Relaxed structures: Mg

Hydrostatic pressure was applied to Mg. The atoms and the lattice relaxed at each pressure.

Mg (P63/mmc), relaxed in SCAN (VASP):
{"group": "P6_3/mmc", "cell": {"a": 3.177, "c": 5.143}, "sites": [["Mg", "2c", "1/3", "2/3", 0.25]]}

Mg (P63/mmc), at 2 GPa, relaxed in r2SCAN (VASP):
{"group": "P6_3/mmc", "cell": {"a": 3.126, "c": 5.064}, "sites": [["Mg", "2c", "1/3", "2/3", 0.25]]}

Mg (P63/mmc), at 2 GPa, relaxed in RPBE+D3 (GPAW):
{"group": "P6_3/mmc", "cell": {"a": 3.163, "c": 5.105}, "sites": [["Mg", "2c", "1/3", "2/3", 0.25]]}

Mg (P63/mmc), at 2 GPa, relaxed in SCAN (VASP):
{"group": "P6_3/mmc", "cell": {"a": 3.13, "c": 5.059}, "sites": [["Mg", "2c", "1/3", "2/3", 0.25]]}

Mg (P63/mmc), at 4 GPa, relaxed in r2SCAN (VASP):
{"group": "P6_3/mmc", "cell": {"a": 3.086, "c": 5.001}, "sites": [["Mg", "2c", "1/3", "2/3", 0.25]]}

Mg (P63/mmc), at 4 GPa, relaxed in RPBE+D3 (GPAW):
{"group": "P6_3/mmc", "cell": {"a": 3.113, "c": 5.025}, "sites": [["Mg", "2c", "1/3", "2/3", 0.25]]}

Mg (P63/mmc), at 4 GPa, relaxed in SCAN (VASP):
{"group": "P6_3/mmc", "cell": {"a": 3.089, "c": 4.991}, "sites": [["Mg", "2c", "1/3", "2/3", 0.25]]}

Mg (P63/mmc), at 8 GPa, relaxed in r2SCAN (VASP):
{"group": "P6_3/mmc", "cell": {"a": 3.02, "c": 4.894}, "sites": [["Mg", "2c", "1/3", "2/3", 0.25]]}

Mg (P63/mmc), at 8 GPa, relaxed in RPBE+D3 (GPAW):
{"group": "P6_3/mmc", "cell": {"a": 3.033, "c": 4.897}, "sites": [["Mg", "2c", "1/3", "2/3", 0.25]]}

Mg (P63/mmc), at 8 GPa, relaxed in SCAN (VASP):
{"group": "P6_3/mmc", "cell": {"a": 3.023, "c": 4.883}, "sites": [["Mg", "2c", "1/3", "2/3", 0.25]]}
